Relaxed structures: V2Pt3

One point defect at a time was put into V2Pt3: Pt-on-V antisite; B interstitial; C interstitial. The perfect cell has 25 atoms. Its lattice was held, and the atoms relaxed.

A neutral Pt-on-V antisite in V2Pt3 (I4/mmm), 25-atom cell, relaxed in r2SCAN:
{"group": "I4", "cell": {"a": 6.063, "c": 19.403}, "sites": [["Pt", "2a", 0, 0, 0.2065], ["Pt", "2a", 0, 0, 0.4016], ["Pt", "2a", 0, 0, 0.5912], ["Pt", "2a", 0, 0, 0.9997], ["Pt", "8c", 0.0973, 0.6996, 0.7072], ["Pt", "8c", 0.1018, 0.6987, 0.8979], ["Pt", "8c", 0.1024, 0.6967, 0.0949], ["V", "2a", 0, 0, 0.7996], ["V", "8c", 0.096, 0.7023, 0.3006], ["V", "8c", 0.0977, 0.6963, 0.4998]]}

A neutral Pt-on-V antisite in V2Pt3 (I4/mmm), 25-atom cell, relaxed in PBEsol:
{"group": "I4", "cell": {"a": 6.035, "c": 19.25}, "sites": [["Pt", "2a", 0, 0, 0.2063], ["Pt", "2a", 0, 0, 0.4014], ["Pt", "2a", 0, 0, 0.5916], ["Pt", "2a", 0, 0, 0.9998], ["Pt", "8c", 0.0975, 0.6997, 0.7069], ["Pt", "8c", 0.1019, 0.6986, 0.898], ["Pt", "8c", 0.1024, 0.6968, 0.0952], ["V", "2a", 0, 0, 0.7997], ["V", "8c", 0.0967, 0.7014, 0.3004], ["V", "8c", 0.0973, 0.6965, 0.4999]]}

A neutral B interstitial in V2Pt3 (I4/mmm), 25-atom cell, relaxed in r2SCAN:
{"group": "I4", "cell": {"a": 6.063, "c": 19.403}, "sites": [["B", "2a", 0, 0, 0.3087], ["Pt", "2a", 0, 0, 0.2034], ["Pt", "2a", 0, 0, 0.415], ["Pt", "2a", 0, 0, 0.5969], ["Pt", "8c", 0.0988, 0.7007, 0.709], ["Pt", "8c", 0.0989, 0.6997, 0.9045], ["Pt", "8c", 0.1009, 0.7006, 0.0967], ["V", "2a", 0, 0, 0.0024], ["V", "2a", 0, 0, 0.805], ["V", "8c", 0.1003, 0.693, 0.5039], ["V", "8c", 0.1115, 0.6825, 0.3031]]}

A neutral B interstitial in V2Pt3 (I4/mmm), 25-atom cell, relaxed in PBEsol:
{"group": "I4", "cell": {"a": 6.035, "c": 19.25}, "sites": [["B", "2a", 0, 0, 0.3082], ["Pt", "2a", 0, 0, 0.2031], ["Pt", "2a", 0, 0, 0.4145], ["Pt", "2a", 0, 0, 0.5974], ["Pt", "8c", 0.0987, 0.7007, 0.7088], ["Pt", "8c", 0.0987, 0.6997, 0.9046], ["Pt", "8c", 0.1006, 0.7004, 0.0968], ["V", "2a", 0, 0, 0.0026], ["V", "2a", 0, 0, 0.8048], ["V", "8c", 0.1005, 0.6953, 0.504], ["V", "8c", 0.1117, 0.682, 0.3032]]}

A neutral C interstitial in V2Pt3 (I4/mmm), 25-atom cell, relaxed in r2SCAN:
{"group": "I4", "cell": {"a": 6.063, "c": 19.403}, "sites": [["C", "2a", 0, 0, 0.5002], ["Pt", "2a", 0, 0, 0.3939], ["Pt", "2a", 0, 0, 0.6079], ["Pt", "2a", 0, 0, 0.7899], ["Pt", "8c", 0.0964, 0.7005, 0.902], ["Pt", "8c", 0.0977, 0.6997, 0.0965], ["Pt", "8c", 0.101, 0.7004, 0.2888], ["V", "2a", 0, 0, 0.1945], ["V", "2a", 0, 0, 0.9976], ["V", "8c", 0.1008, 0.6937, 0.6961], ["V", "8c", 0.1083, 0.6911, 0.4957]]}

A neutral C interstitial in V2Pt3 (I4/mmm), 25-atom cell, relaxed in PBEsol:
{"group": "I4", "cell": {"a": 6.035, "c": 19.25}, "sites": [["C", "2a", 0, 0, 0.4998], ["Pt", "2a", 0, 0, 0.3939], ["Pt", "2a", 0, 0, 0.6071], ["Pt", "2a", 0, 0, 0.7902], ["Pt", "8c", 0.0962, 0.7005, 0.9018], ["Pt", "8c", 0.0974, 0.6997, 0.0966], ["Pt", "8c", 0.1008, 0.7001, 0.289], ["V", "2a", 0, 0, 0.1948], ["V", "2a", 0, 0, 0.9974], ["V", "8c", 0.1008, 0.6958, 0.6962], ["V", "8c", 0.1082, 0.6913, 0.4957]]}
